ZnYSn2 (I4/mmm)

ZnYSn2 was modelled from MgYSn2 (I4/mmm) by replacing Mg by Zn.

Our DFT code relaxed the cell in r2SCAN, with our DFT code's soft PAW datasets, plane waves to 500 eV, Gaussian smearing of 0.1 eV. A copy was also relaxed with PBEsol (our DFT code).

Computing times, on virtual CPUs of a shared Intel Xeon server
Method | k-points | One run
r2SCAN (our DFT code) | 11×11×11 | 1.7 min on 1 CPU
PBEsol (our DFT code) | 11×11×11 | 79 s on 1 CPU
MS-PBEl (VASP) | 11×11×11 | not given
r2SCAN+D3(BJ)+SOC (our DFT code) | 11×11×11 | 2.4 min on 1 CPU
HSE06 (our DFT code) | 9×9×9 | 58 s on 6 CPUs
One run is the wall time to compute the 4-atom cell from scratch, at fixed geometry with those k-points, plus any analysis of its bands, orbitals and charges, which differs between methods.

The plasma energy is the unscreened one, from the bands' slopes on the Fermi surface, which was sampled on a fine grid of its own, and not on the k-mesh. It is not the plasmon's energy, which is shifted by transitions between bands. Among metals that have been measured, Drude fits to optical data mostly come within 10% of such values for simple and noble metals. They are up to about 40% lower for transition metals and their compounds, and lower still for strongly correlated ones. The mean over directions is a root mean square. The resistivity is only the part that phonons cause in a perfect, ordered crystal, by the Boltzmann equation with harmonic phonons and no thermal expansion. In tests, half of 74 compounds measured 1.1 to 2 times r2SCAN's value, or 1.2 to 2.1 times PBEsol's, in part from their defects. A quarter measured more, carbides often several times as much, and a few about a third less than was computed. The mean over directions is the inverse of the mean conductivity, and is near a polycrystal's value.

The crystal is tetragonal (I4/mmm). Its primitive cell in POSCAR format:
ZnYSn2
1.0
-2.1741 2.1741 4.9051
2.1741 -2.1741 4.9051
2.1741 2.1741 -4.9051
Zn Y Sn
1 1 2
Direct
0.5 0.5 0
0 0 0
0.75 0.25 0.5
0.25 0.75 0.5

Property | r2SCAN | PBEsol
Formation energy (eV/atom) | −0.416 | −0.479
Volume per atom (Å³) | 23.19 | 22.46
Resistivity from phonons at 300 K (mean over directions), in μΩ cm | n/a | 14.0
Drude plasma energy (mean over directions), in eV | 5.89 | 5.76

It has no band gap in r2SCAN, and the states at the Fermi level are mainly Y d and Sn p. It has none in HSE06 either.

At 0 K, r2SCAN finds an imaginary vibration in a supercell of 256 atoms, which may only come from too few k-points, though PBEsol finds no imaginary vibration in a supercell of 256 atoms.